Relaxed structures: Mg2Mo3O8

In Mg2Mo3O8, one O atom in 16 (next to 2 Mg and 2 Mo) was replaced by Si or Ge. All runs used one cell of 26 atoms, in which the atoms and the lattice relaxed.

Si substituting for O (next to 2 Mg and 2 Mo) in Mg2Mo3O8 (P63mc), 1 in 16, relaxed in PBEsol (doubtful: the cells may differ in a second way, such as a distortion that only some of them made, so their differences needn't come from the stated change):
26
Lattice="5.6784 0.0359 0.4598 -2.8081 4.9356 -0.4598 0.7354 -0.4246 10.6373" pbc="T T T"
Mg -0.124 3.386 -0.023
O 1.35 2.535 0.815
O 5.508 0.134 1.006
O 2.654 0.261 1.012
O 3.972 2.543 1.012
Mo 0.969 0.9 2.025
Mo 2.575 3.682 2.025
Mo 4.146 0.921 2.286
O -1.87 4.394 3.014
O 2.482 1.881 3.055
O -0.383 1.786 3.256
O 1.132 4.41 3.256
Mg -0.465 3.583 4.117
Mg 5.185 0.321 5.125
O -1.961 4.447 5.856
O -0.785 1.924 5.98
O 0.812 4.689 5.98
Mo -0.487 3.595 7.191
Mo 0.857 1.439 7.284
Mo 2.052 3.51 7.284
Si 3.529 1.277 7.454
O 2.237 0.52 8.536
O 3.538 2.774 8.536
O 4.706 0.597 8.582
O 0.724 2.896 8.687
Mg 3.501 1.293 10.207

Ge substituting for O (next to 2 Mg and 2 Mo) in Mg2Mo3O8 (P63mc), 1 in 16, relaxed in PBEsol (doubtful: the cell's symmetry or starting geometry may have kept it from a lower structure):
26
Lattice="5.7312 0.0242 0.182 -2.8446 4.9755 -0.182 0.2901 -0.1675 10.4716" pbc="T T T"
Mg -0.163 3.427 0.11
O 1.393 2.529 0.727
O 2.694 0.288 0.777
O 3.984 2.522 0.777
O 5.548 0.13 1.364
Mo 1.399 1.072 2.14
Mo 2.658 3.252 2.14
Mo 3.902 1.08 2.201
O -1.756 4.347 3.144
O -0.243 1.752 3.207
O 1.248 4.334 3.207
O 2.611 1.826 3.595
Mg -0.296 3.504 4.139
Mg 5.369 0.233 4.628
O -1.132 2.365 5.83
O 0.272 4.797 5.83
O -2.58 4.823 6.085
Ge 2.963 1.623 6.702
Mo 0.297 1.717 7.238
Mo -1.02 3.922 7.247
Mo 1.548 3.884 7.238
O 4.179 0.92 8.104
O 1.638 0.674 8.394
O 3.122 3.245 8.394
O 0.268 3.178 8.656
Mg 2.991 1.606 9.759

Ge substituting for O (next to 2 Mg and 2 Mo) in Mg2Mo3O8 (P63mc), 1 in 16, relaxed in r2SCAN (doubtful: the cell's symmetry or starting geometry may have kept it from a lower structure):
26
Lattice="5.744 0.0278 0.1686 -2.8479 4.9883 -0.1686 0.2659 -0.1535 10.4789" pbc="T T T"
Mg -0.162 3.437 0.123
O 1.397 2.538 0.718
O 2.708 0.285 0.758
O 4.003 2.529 0.758
O 5.566 0.13 1.351
Mo 1.418 1.075 2.134
Mo 2.674 3.25 2.134
Mo 3.915 1.084 2.194
O -0.227 1.748 3.229
O -1.736 4.347 3.155
O 1.268 4.338 3.229
O 2.63 1.826 3.602
Mg -0.281 3.506 4.142
Mg 5.419 0.215 4.598
O -1.186 2.404 5.838
O 0.221 4.842 5.838
O -2.629 4.862 6.107
Ge 2.973 1.628 6.677
Mo 0.276 1.758 7.25
Mo 1.512 3.898 7.25
Mo -1.063 3.958 7.276
O 4.14 0.954 8.089
O 1.599 0.697 8.412
O 3.092 3.283 8.412
O 0.24 3.206 8.683
Mg 2.971 1.629 9.757

Ge substituting for O (next to 2 Mg and 2 Mo) in Mg2Mo3O8 (P63mc), 1 in 16, relaxed in HSE06 (doubtful: the cell's symmetry or starting geometry may have kept it from a lower structure):
26
Lattice="5.7258 0.0259 0.1569 -2.8405 4.9716 -0.1569 0.2431 -0.1404 10.4927" pbc="T T T"
Mg -0.156 3.422 0.137
O 1.405 2.521 0.713
O 2.706 0.284 0.755
O 3.992 2.512 0.755
O 5.553 0.126 1.361
Mo 1.43 1.071 2.132
Mo 2.672 3.224 2.132
Mo 3.903 1.079 2.193
O -0.215 1.728 3.246
O -1.714 4.321 3.156
O 1.281 4.32 3.246
O 2.629 1.814 3.585
Mg -0.266 3.485 4.116
Mg 5.445 0.188 4.569
O -1.228 2.434 5.889
O 0.163 4.845 5.889
O -2.669 4.872 6.138
Ge 2.916 1.648 6.721
Mo 0.228 1.783 7.258
Mo 1.455 3.909 7.258
Mo -1.099 3.966 7.294
O 4.103 0.963 8.092
O 1.585 0.708 8.382
O 3.065 3.271 8.382
O 0.199 3.217 8.688
Mg 2.951 1.628 9.792

Ge substituting for O (next to 2 Mg and 2 Mo) in Mg2Mo3O8 (P63mc), 1 in 16, relaxed in HSEsol (doubtful: the cell's symmetry or starting geometry may have kept it from a lower structure):
26
Lattice="5.6889 0.0245 0.1663 -2.8232 4.939 -0.1663 0.2612 -0.1508 10.4075" pbc="T T T"
Mg -0.156 3.399 0.131
O 1.395 2.504 0.71
O 2.686 0.284 0.756
O 3.963 2.496 0.756
O 5.516 0.125 1.356
Mo 1.413 1.064 2.121
Mo 2.651 3.207 2.121
Mo 3.876 1.071 2.184
O -1.716 4.3 3.127
O -0.223 1.724 3.21
O 1.261 4.294 3.21
O 2.606 1.804 3.57
Mg -0.273 3.467 4.095
Mg 5.384 0.2 4.556
O -1.195 2.394 5.826
O 0.195 4.802 5.826
O -2.618 4.821 6.076
Ge 2.913 1.627 6.666
Mo 0.252 1.75 7.194
Mo -1.062 3.922 7.223
Mo 1.477 3.87 7.194
O 4.101 0.941 8.027
O 1.601 0.69 8.316
O 3.068 3.232 8.316
O 0.222 3.181 8.612
Mg 2.952 1.605 9.71
